HfNbC (Fmmm)

HfNbC was modelled from HfMoC (Fmmm; itself made from Ta2Si by substitution) by replacing Mo by Nb.

Method
Structure relaxed by PBEsol in our DFT code. Relaxed separately: the hybrid HSE06 (our DFT code).

Computing times, on virtual CPUs of a shared AMD EPYC server
Method | k-points | One run
PBEsol (our DFT code) | 10×10×10 | 53 s on 1 CPU
r2SCAN (our DFT code) | 10×10×10 | 93 s on 1 CPU
r2SCAN-L (VASP) | 10×10×10 | not given
HSE06 (our DFT code) | 8×8×8 | 46 s on 6 CPUs
PBEsol+DMFT (w2dynamics) | 10×10×10 | not given
One run is the wall time to compute the 6-atom cell from scratch, at fixed geometry with those k-points, plus any analysis of its bands, orbitals and charges, which differs between methods. DMFT's k-points and times are for primitive cells, which can have fewer atoms, and one run covers its bands and all the iterations of its loop.

The formation energy's elemental references include diamond-cubic C. The plasma energy is the unscreened one, from the bands' slopes on the Fermi surface, which was sampled on a fine grid of its own, and not on the k-mesh. It is not the plasmon's energy, which is shifted by transitions between bands. Among metals that have been measured, Drude fits to optical data mostly come within 10% of such values for simple and noble metals. They are up to about 40% lower for transition metals and their compounds, and lower still for strongly correlated ones. The mean over directions is a root mean square. Spin-orbit coupling can matter with Hf: in tests on metals with 5d elements, it lowered the plasma energy by 5% typically and 17% at most. The resistivity is only the part that phonons cause in a perfect, ordered crystal, by the Boltzmann equation with harmonic phonons and no thermal expansion. In tests, half of 74 compounds measured 1.1 to 2 times r2SCAN's value, or 1.2 to 2.1 times PBEsol's, in part from their defects. A quarter measured more, carbides often several times as much, and a few about a third less than was computed. Spin-orbit coupling is left out, and can matter with Hf: in tests with Ta, W, Re, Ir and Pt, leaving it out put the resistivity 4 to 36% low. The mean over directions is the inverse of the mean conductivity, and is near a polycrystal's value. HSE06 tends to make a metal's bands too wide and its moments too large, so a GGA is often nearer to measurement.

Properties
Property | PBEsol | HSE06
Formation energy (eV/atom) | −0.240 | −0.212
Volume per atom (Å³) | 13.43 | 13.66
Resistivity from phonons at 300 K (mean over directions), in μΩ cm | 24.2 | n/a
Drude plasma energy (mean over directions), in eV | 4.74 | n/a

It has no band gap in PBEsol, and the states at the Fermi level are mainly Nb d and Hf d. It has none in HSE06 either. Dynamical mean-field theory (PBEsol+DMFT in w2dynamics; U = 3 eV and J = 0.48 eV on Nb d) describes the paramagnet at 600 K. Such results depend on U and J. The paramagnet is a Fermi liquid. It has a mass enhancement of 1.0 and no large unscreened d moment.

Stability
At 0 K, PBEsol finds no imaginary vibration in a supercell of 384 atoms.

Structure
The crystal is orthorhombic (Fmmm). Its primitive cell in extended XYZ format, in Å:
6
Lattice="0 4.0005 3.9887 2.5249 0 3.9887 2.5249 4.0005 0" pbc="T T T"
C 1.262 2 1.994
C 3.787 6.001 5.983
Nb 2.525 2.626 3.989
Nb 2.525 5.375 3.989
Hf 2.525 4 1.391
Hf 2.525 4 6.586